Monoclinic C10H10F4N2Pt from first principles

C10H10F4N2Pt was built from C10H10Cl4N2Pt (C2/m) by replacing Cl by F.

The geometry is from rVV10 (our DFT code, 420 eV cutoff) under symmetry constraints. Single-point runs followed with G0W0@HSE06 (VASP) and the hybrid HISS (our DFT code).

Computing times, on virtual CPUs of a shared AMD EPYC server
Method | k-points | One run
rVV10 (our DFT code) | 4×4×5 | 46 s on 1 CPU
HISS (our DFT code) | 2×2×3 | 69 s on 1 CPU
HSE06+D3(BJ) (our DFT code) | 2×2×3 | 84 s on 1 CPU
G0W0@HSE06 (VASP) | 2×2×2 | not given
evGW0@r2SCAN (VASP) | 2×2×2 | not given
One run is the wall time to compute the 27-atom cell from scratch, at fixed geometry with those k-points, plus any analysis of its bands, orbitals and charges, which differs between methods. Semilocal runs correct the energies, forces and stresses of HISS (our DFT code) and HSE06+D3(BJ) (our DFT code) for a coarse k-mesh, and a single run's time leaves them out.

The cell's proportions changed by 23% as it relaxed. The G0W0@HSE06 gap is rough, as its basis and k-mesh aren't fully converged. Spin-orbit coupling is left out of the properties listed below, though the crystal holds Pt. The formation energy's elemental references include diamond-cubic C. HISS is a doubly range-separated hybrid on PBE, with exact exchange only at middle range.

The crystal is monoclinic, C2/m (No. 12), with a = 10.329 Å, b = 10.057 Å, c = 6.103 Å, β = 125.0°. Its sites are H 8j (0.4495, 0.2837, 0.098), 8j (0.2915, 0.2936, 0.287), 4i (0.2895, 0, 0.654); C 4i (0.0468, 0, 0.943), 8j (0.4095, 0.3801, 0.117), 8j (0.3213, 0.3824, 0.223); N 4i (0.2223, 0, 0.732); F 8j (0.1190, 0.3645, 0.436); Pt 2d (0, 1/2, 1/2).

Method | Band gap (eV) | Formation energy (eV/atom) | Volume per atom (Å³) | Harmonic-mean electron mass (m_e)
rVV10 | 0.39 | −0.442 | 9.61 | 1.736
G0W0@HSE06 | 3.44 | n/a | n/a | n/a
HISS | 2.54 | n/a | n/a | 1.258

In rVV10 the gap is nearly direct; the valence edge is mainly Pt d and F p; the conduction edge is mainly C p and N p. The self-consistent evGW0@r2SCAN in the program VASP gives a band gap of 3.23 eV. r2SCAN+D3(BJ) in our DFT code has no result, as it relaxes the crystal to another structure. The machine-learned potential PET-MAD-S 1.6+D3(BJ) has no result, as it relaxes the crystal to another structure.